Relaxed structures: MnGaGe

In MnGaGe, one Ge atom in 8 was replaced by In, Sn or Sb. All runs used one cell of 24 atoms, in which the atoms and the lattice relaxed.

In substituting for Ge in MnGaGe (P4/nmm), 1 in 8, spin-polarized, relaxed in r2SCAN:
{"group": "I4mm", "cell": {"a": 8.16, "c": 11.851}, "sites": [["Ga", "2a", 0, 0, 0.1355], ["Ga", "2a", 0, 0, 0.645], ["Ga", "4b", 0, 0.5, 0.151], ["Ga", "8c", 0.2499, 0.2499, 0.8532], ["Ge", "2a", 0, 0, 0.8579], ["Ge", "4b", 0, 0.5, 0.361], ["Ge", "8c", 0.2498, 0.2498, 0.1409], ["In", "2a", 0, 0, 0.351], ["Mn", "8d", 0, 0.2513, 0.9989], ["Mn", "8d", 0, 0.2561, 0.5036]]}

In substituting for Ge in MnGaGe (P4/nmm), 1 in 8, spin-polarized, relaxed in PBEsol:
{"group": "I4mm", "cell": {"a": 7.784, "c": 11.671}, "sites": [["Ga", "2a", 0, 0, 0.1343], ["Ga", "2a", 0, 0, 0.6426], ["Ga", "4b", 0, 0.5, 0.15], ["Ga", "8c", 0.2489, 0.2489, 0.855], ["Ge", "2a", 0, 0, 0.8595], ["Ge", "4b", 0, 0.5, 0.3617], ["Ge", "8c", 0.2493, 0.2493, 0.1397], ["In", "2a", 0, 0, 0.351], ["Mn", "8d", 0, 0.2526, 0.999], ["Mn", "8d", 0, 0.2582, 0.5036]]}

In substituting for Ge in MnGaGe (P4/nmm), 1 in 8, spin-polarized, relaxed in HSE06:
{"group": "I4mm", "cell": {"a": 8.373, "c": 12.027}, "sites": [["Ga", "2a", 0, 0, 0.1388], ["Ga", "2a", 0, 0, 0.6492], ["Ga", "4b", 0, 0.5, 0.1533], ["Ga", "8c", 0.2494, 0.2494, 0.35], ["Ge", "2a", 0, 0, 0.8587], ["Ge", "4b", 0, 0.5, 0.3618], ["Ge", "8c", 0.25, 0.25, 0.1403], ["In", "2a", 0, 0, 0.3514], ["Mn", "8d", 0, 0.2509, 0.9991], ["Mn", "8d", 0, 0.2541, 0.5036]]}

Sn substituting for Ge in MnGaGe (P4/nmm), 1 in 8, spin-polarized, relaxed in r2SCAN:
{"group": "I4mm", "cell": {"a": 8.149, "c": 11.862}, "sites": [["Ga", "2a", 0, 0, 0.1349], ["Ga", "2a", 0, 0, 0.6463], ["Ga", "4b", 0, 0.5, 0.1508], ["Ga", "8c", 0.2468, 0.2468, 0.8527], ["Ge", "2a", 0, 0, 0.8587], ["Ge", "4b", 0, 0.5, 0.3606], ["Ge", "8c", 0.2499, 0.2499, 0.6408], ["Mn", "8d", 0, 0.2518, 0.9996], ["Mn", "8d", 0, 0.2557, 0.5032], ["Sn", "2a", 0, 0, 0.3522]]}

Sn substituting for Ge in MnGaGe (P4/nmm), 1 in 8, spin-polarized, relaxed in PBEsol:
{"group": "I4mm", "cell": {"a": 7.814, "c": 11.581}, "sites": [["Ga", "2a", 0, 0, 0.1312], ["Ga", "2a", 0, 0, 0.6442], ["Ga", "4b", 0, 0.5, 0.1496], ["Ga", "8c", 0.2459, 0.2459, 0.8552], ["Ge", "2a", 0, 0, 0.863], ["Ge", "4b", 0, 0.5, 0.362], ["Ge", "8c", 0.25, 0.25, 0.1386], ["Mn", "8d", 0, 0.2551, 0.9999], ["Mn", "8d", 0, 0.257, 0.5028], ["Sn", "2a", 0, 0, 0.3525]]}

Sn substituting for Ge in MnGaGe (P4/nmm), 1 in 8, spin-polarized, relaxed in HSE06:
{"group": "I4mm", "cell": {"a": 8.406, "c": 12.013}, "sites": [["Ga", "2a", 0, 0, 0.1376], ["Ga", "2a", 0, 0, 0.6501], ["Ga", "4b", 0, 0.5, 0.1534], ["Ga", "8c", 0.2471, 0.2471, 0.8494], ["Ge", "2a", 0, 0, 0.8598], ["Ge", "4b", 0, 0.5, 0.3616], ["Ge", "8c", 0.25, 0.25, 0.1399], ["Mn", "8d", 0, 0.2521, 0.9997], ["Mn", "8d", 0, 0.2548, 0.5033], ["Sn", "2a", 0, 0, 0.3531]]}

Sb substituting for Ge in MnGaGe (P4/nmm), 1 in 8, spin-polarized, relaxed in r2SCAN:
{"group": "I4mm", "cell": {"a": 8.137, "c": 11.863}, "sites": [["Ga", "2a", 0, 0, 0.1333], ["Ga", "2a", 0, 0, 0.6473], ["Ga", "4b", 0, 0.5, 0.1507], ["Ga", "8c", 0.2431, 0.2431, 0.852], ["Ge", "2a", 0, 0, 0.8592], ["Ge", "4b", 0, 0.5, 0.3603], ["Ge", "8c", 0.25, 0.25, 0.6409], ["Mn", "8d", 0, 0.2526, 0.0001], ["Mn", "8d", 0, 0.2554, 0.5031], ["Sb", "2a", 0, 0, 0.354]]}

Sb substituting for Ge in MnGaGe (P4/nmm), 1 in 8, spin-polarized, relaxed in PBEsol:
{"group": "I4mm", "cell": {"a": 7.847, "c": 11.479}, "sites": [["Ga", "2a", 0, 0, 0.1265], ["Ga", "2a", 0, 0, 0.6469], ["Ga", "4b", 0, 0.5, 0.1486], ["Ga", "8c", 0.2427, 0.2427, 0.8553], ["Ge", "2a", 0, 0, 0.8678], ["Ge", "4b", 0, 0.5, 0.3628], ["Ge", "8c", 0.2498, 0.2498, 0.6376], ["Mn", "8d", 0, 0.254, 0.5019], ["Mn", "8d", 0, 0.2573, 0.0007], ["Sb", "2a", 0, 0, 0.3543]]}

Sb substituting for Ge in MnGaGe (P4/nmm), 1 in 8, spin-polarized, relaxed in HSE06:
{"group": "I4mm", "cell": {"a": 8.434, "c": 12.043}, "sites": [["Ga", "2a", 0, 0, 0.1363], ["Ga", "2a", 0, 0, 0.6513], ["Ga", "4b", 0, 0.5, 0.1542], ["Ga", "8c", 0.2426, 0.2426, 0.8481], ["Ge", "2a", 0, 0, 0.861], ["Ge", "4b", 0, 0.5, 0.3615], ["Ge", "8c", 0.2498, 0.2498, 0.1395], ["Mn", "8d", 0, 0.253, 0.0004], ["Mn", "8d", 0, 0.2553, 0.5034], ["Sb", "2a", 0, 0, 0.3549]]}
